Relaxed structures: CaIrCoSi2

In CaIrCoSi2, every Co atom was replaced by Mn or Ni. Each began in the structure of CaIrCoSi2, and the atoms and the lattice relaxed within its symmetry.

CaIrCoSi2 (I-4m2), relaxed in LDA (VASP):
{"group": "I-4m2", "cell": {"a": 3.932, "c": 9.874}, "sites": [["Ca", "2a", 0, 0, 0], ["Co", "2c", 0, 0.5, 0.25], ["Ir", "2d", 0, 0.5, 0.75], ["Si", "4e", 0, 0, 0.3737]]}

CaIrCoSi2 (I-4m2), relaxed in vdW-DF3-opt2 (Quantum ESPRESSO):
{"group": "I-4m2", "cell": {"a": 3.978, "c": 9.962}, "sites": [["Ca", "2a", 0, 0, 0], ["Co", "2c", 0, 0.5, 0.25], ["Ir", "2d", 0, 0.5, 0.75], ["Si", "4e", 0, 0, 0.3734]]}

CaIrCoSi2 (I-4m2), relaxed in vdW-DF2 (SIESTA):
{"group": "I-4m2", "cell": {"a": 4.108, "c": 10.171}, "sites": [["Ca", "2a", 0, 0, 0], ["Co", "2c", 0, 0.5, 0.25], ["Ir", "2d", 0, 0.5, 0.75], ["Si", "4e", 0, 0, 0.3731]]}

CaIrMnSi2 (I-4m2), spin-polarized, relaxed in PBEsol (our DFT code):
{"group": "I-4m2", "cell": {"a": 3.964, "c": 10.225}, "sites": [["Ca", "2a", 0, 0, 0], ["Ir", "2d", 0, 0.5, 0.75], ["Mn", "2c", 0, 0.5, 0.25], ["Si", "4e", 0, 0, 0.3789]]}

CaIrMnSi2 (I-4m2), spin-polarized, relaxed in HSE06 (our DFT code):
{"group": "I-4m2", "cell": {"a": 4.002, "c": 10.493}, "sites": [["Ca", "2a", 0, 0, 0], ["Ir", "2d", 0, 0.5, 0.75], ["Mn", "2c", 0, 0.5, 0.25], ["Si", "4e", 0, 0, 0.3827]]}

CaIrNiSi2 (I-4m2), relaxed in PBEsol (our DFT code):
{"group": "I-4m2", "cell": {"a": 3.955, "c": 10.018}, "sites": [["Ca", "2a", 0, 0, 0], ["Ir", "2d", 0, 0.5, 0.75], ["Ni", "2c", 0, 0.5, 0.25], ["Si", "4e", 0, 0, 0.3763]]}

CaIrNiSi2 (I-4m2), relaxed in LDA (VASP):
{"group": "I-4m2", "cell": {"a": 3.93, "c": 9.957}, "sites": [["Ca", "2a", 0, 0, 0], ["Ir", "2d", 0, 0.5, 0.75], ["Ni", "2c", 0, 0.5, 0.25], ["Si", "4e", 0, 0, 0.3768]]}

CaIrNiSi2 (I-4m2), relaxed in vdW-DF3-opt2 (Quantum ESPRESSO):
{"group": "I-4m2", "cell": {"a": 3.986, "c": 10.02}, "sites": [["Ca", "2a", 0, 0, 0], ["Ir", "2d", 0, 0.5, 0.75], ["Ni", "2c", 0, 0.5, 0.25], ["Si", "4e", 0, 0, 0.3763]]}

CaIrNiSi2 (I-4m2), relaxed in HSE06 (our DFT code):
{"group": "I-4m2", "cell": {"a": 3.931, "c": 10.192}, "sites": [["Ca", "2a", 0, 0, 0], ["Ir", "2d", 0, 0.5, 0.75], ["Ni", "2c", 0, 0.5, 0.25], ["Si", "4e", 0, 0, 0.3768]]}

CaIrNiSi2 (I-4m2), relaxed in vdW-DF2 (SIESTA):
{"group": "I-4m2", "cell": {"a": 4.146, "c": 10.127}, "sites": [["Ca", "2a", 0, 0, 0], ["Ir", "2d", 0, 0.5, 0.75], ["Ni", "2c", 0, 0.5, 0.25], ["Si", "4e", 0, 0, 0.375]]}
